Relaxed structures: ZrN

In ZrN, one Zr atom in 16 was replaced by Nb, Hf or Pb. All runs used one cell of 32 atoms, in which the atoms and the lattice relaxed.

Pb substituting for Zr in ZrN (Fm-3m), 1 in 16, relaxed in PBEsol:
{"group": "Im-3m", "cell": {"a": 9.183}, "sites": [["N", "8c", 0.25, 0.25, 0.25], ["N", "12d", 0, 0.25, 0.5], ["N", "12e", 0, 0, 0.2627], ["Pb", "2a", 0, 0, 0], ["Zr", "6b", 0, 0, 0.5], ["Zr", "24h", 0, 0.2536, 0.2536]]}
